Monoclinic Sn6S2Se3Te from first principles

This crystal was built from Pb6S2Se3Te (P2/m; itself made from Pb2SSe by substitution) by replacing Pb by Sn.

The geometry is from r2SCAN (our DFT code, 500 eV cutoff) under symmetry constraints. Values from PBEsol (our DFT code), the machine-learned potential MACE-MPA-0 and r2SCAN+rVV10 (our DFT code) follow a separate relaxation.

Computing times, on virtual CPUs of a shared AMD EPYC server
Method | k-points | One run
r2SCAN (our DFT code) | 3×6×2 | 55 s on 1 CPU
r2SCAN (VASP) | 3×6×2 | not given
PBEsol (our DFT code) | 3×6×2 | 26 s on 1 CPU
mBEEF (VASP) | 3×6×2 | not given
r2SCAN+rVV10 (our DFT code) | 3×6×2 | 44 s on 1 CPU
HSE06 (VASP) | 2×3×1 | not given
MACE-MPA-0 | n/a | under 1 s on 1 CPU
One run is the wall time to compute the 12-atom cell from scratch, at fixed geometry with those k-points, plus any analysis of its bands, orbitals and charges, which differs between methods.

The formation energy's elemental references include the S8 molecule.

Property | r2SCAN | PBEsol | MACE-MPA-0 | r2SCAN+rVV10
Formation energy (eV/atom) | −0.374 | −0.421 | −0.400 | −0.419
Volume per atom (Å³) | 27.03 | 26.08 | 27.63 | 26.58
Bulk modulus (GPa) | n/a | 56 | 48 | n/a
Shear modulus (GPa) | n/a | 31 | 20 | n/a
Debye temperature from elasticity (K) | n/a | 254 | 205 | n/a
Highest TO phonon at Γ (cm⁻¹) | 201 | 203 | 200 | n/a

It has no band gap in r2SCAN.

The polar vibrations of monochalcogenides of Ge, Sn or Pb are sensitive to the pseudopotential, the basis and, with a narrow gap or none, the k-mesh. Under one functional, two programs can differ on them by tens of cm⁻¹, and even on whether the cell is stable, so a difference between methods needn't come from the functional. At 0 K, r2SCAN finds it unstable, with imaginary vibration at the zone centre (down to 83i cm⁻¹).

The crystal is monoclinic, P2/m (No. 10), with a = 7.335 Å, b = 4.249 Å, c = 10.407 Å, β = 90.3°. Its sites are S 2m (0.667, 0, 0.1546); Se 2n (0.167, 1/2, 0.1667), 1h (1/2, 1/2, 1/2); Te 1c (0, 0, 1/2); Sn 2m (0.347, 0, 0.3269), 1e (1/2, 1/2, 0), 1a (0, 0, 0), 2n (0.180, 1/2, 0.6834).